Crystal record: Cs2Rb2Hg2PAs (Pm)

Cs2Rb2Hg2PAs was built from Cs4Ag2PAs (Amm2) by replacing 50% of the Cs by Rb in an ordered pattern, then replacing Ag by Hg.

Method
The geometry is from r2SCAN (VASP, 500 eV cutoff) under symmetry constraints. Values from PBEsol (GPAW) follow a separate relaxation.

Computing times, on virtual CPUs of a shared AMD EPYC server
Method | k-points | One run
r2SCAN (VASP) | 6×6×6 | not given
r2SCAN (GPAW) | 6×6×6 | 10 min on 8 CPUs
PBEsol (GPAW) | 6×6×6 | 3.6 min on 8 CPUs
rSCAN (GPAW) | 6×6×6 | 7.6 min on 8 CPUs
One run is the wall time to compute the 8-atom cell from scratch, at fixed geometry with those k-points, plus any analysis of its bands, orbitals and charges, which differs between methods.

A machine-learned potential finds that this structure, once disturbed, distorts and gains at least 94 meV per atom. The formation energy's elemental references include orthorhombic P. The density of states is a broadened average over interpolated bands, and can be 20% or more from the value at the Fermi level itself.

Properties
Formation energy (eV/atom): r2SCAN gives −0.310, PBEsol gives −0.235
Volume per atom (Å³): r2SCAN gives 40.86, PBEsol gives 39.08
Density of states at E_F (states/eV per atom): r2SCAN gives 0.16, PBEsol gives 0.24

It has no band gap in r2SCAN. OFR2 in the program VASP has no result, as it failed a test of convergence. The machine-learned potential PET-OMat-S has no result, as its relaxation didn't settle in 90 steps.

Structure
data_Cs2Rb2Hg2PAs
_symmetry_space_group_name_H-M 'Pm'
_symmetry_Int_Tables_number 6
_cell_length_a 6.785
_cell_length_b 7.083
_cell_length_c 6.965
_cell_angle_alpha 90
_cell_angle_beta 102.49
_cell_angle_gamma 90
loop_
_atom_site_label
_atom_site_fract_x
_atom_site_fract_y
_atom_site_fract_z
P1 0.2338 0.5 0.1912
As1 0.6303 0 0.6455
Hg1 0.3331 0.1921 0.3476
Rb1 0.1657 0 0.8184
Cs1 0.7884 0 0.1682
Cs2 0.8258 0.5 0.4681
Rb2 0.4817 0.5 0.8053